Relaxed structures: AgCrZrSe4

In AgCrZrSe4, every Se atom was replaced by S or Te. Each began in the structure of AgCrZrSe4, and the atoms and the lattice relaxed within its symmetry.

AgCrZrSe4 (P2/m), spin-polarized, relaxed in PBEsol (CP2K):
{"group": "P2/m", "cell": {"a": 6.364, "b": 3.73, "c": 6.628, "beta": 90.48}, "sites": [["Ag", "1d", 0.5, 0, 0], ["Cr", "1g", 0.5, 0, 0.5], ["Se", "2m", 0.1751, 0, 0.7368], ["Se", "2n", 0.3455, 0.5, 0.2753], ["Zr", "1f", 0, 0.5, 0.5]]}

AgCrZrS4 (P2/m), spin-polarized, relaxed in PBE (GPAW):
{"group": "P2/m", "cell": {"a": 6.126, "b": 3.609, "c": 6.547, "beta": 92.01}, "sites": [["Ag", "1d", 0.5, 0, 0], ["Cr", "1g", 0.5, 0, 0.5], ["S", "2m", 0.1845, 0, 0.7213], ["S", "2n", 0.3419, 0.5, 0.2877], ["Zr", "1f", 0, 0.5, 0.5]]}

AgCrZrS4 (P2/m), spin-polarized, relaxed in PBEsol (CP2K):
{"group": "P2/m", "cell": {"a": 6.056, "b": 3.564, "c": 6.362, "beta": 91.04}, "sites": [["Ag", "1d", 0.5, 0, 0], ["Cr", "1g", 0.5, 0, 0.5], ["S", "2m", 0.1806, 0, 0.7297], ["S", "2n", 0.3463, 0.5, 0.2816], ["Zr", "1f", 0, 0.5, 0.5]]}

AgCrZrTe4 (P2/m), spin-polarized, unstable to distortion according to a learned potential, relaxed in PBEsol (CP2K):
{"group": "P2/m", "cell": {"a": 6.856, "b": 3.989, "c": 6.987, "beta": 90.1}, "sites": [["Ag", "1d", 0.5, 0, 0], ["Cr", "1g", 0.5, 0, 0.5], ["Te", "2m", 0.1702, 0, 0.7488], ["Te", "2n", 0.3439, 0.5, 0.2674], ["Zr", "1f", 0, 0.5, 0.5]]}

AgCrZrS4 (P2/m), held on the lattice of AgCrZrSe4, spin-polarized, relaxed in PBE (GPAW):
{"group": "P2/m", "cell": {"a": 6.422, "b": 3.767, "c": 6.81, "beta": 91.14}, "sites": [["Ag", "1d", 0.5, 0, 0], ["Cr", "1g", 0.5, 0, 0.5], ["S", "2m", 0.1847, 0, 0.7023], ["S", "2n", 0.3448, 0.5, 0.3006], ["Zr", "1f", 0, 0.5, 0.5]]}

AgCrZrS4 (P2/m), held on the lattice of AgCrZrSe4, spin-polarized, relaxed in PBEsol (CP2K):
{"group": "P2/m", "cell": {"a": 6.359, "b": 3.733, "c": 6.625, "beta": 90.51}, "sites": [["Ag", "1d", 0.5, 0, 0], ["Cr", "1g", 0.5, 0, 0.5], ["S", "2m", 0.1837, 0, 0.7088], ["S", "2n", 0.3486, 0.5, 0.2942], ["Zr", "1f", 0, 0.5, 0.5]]}
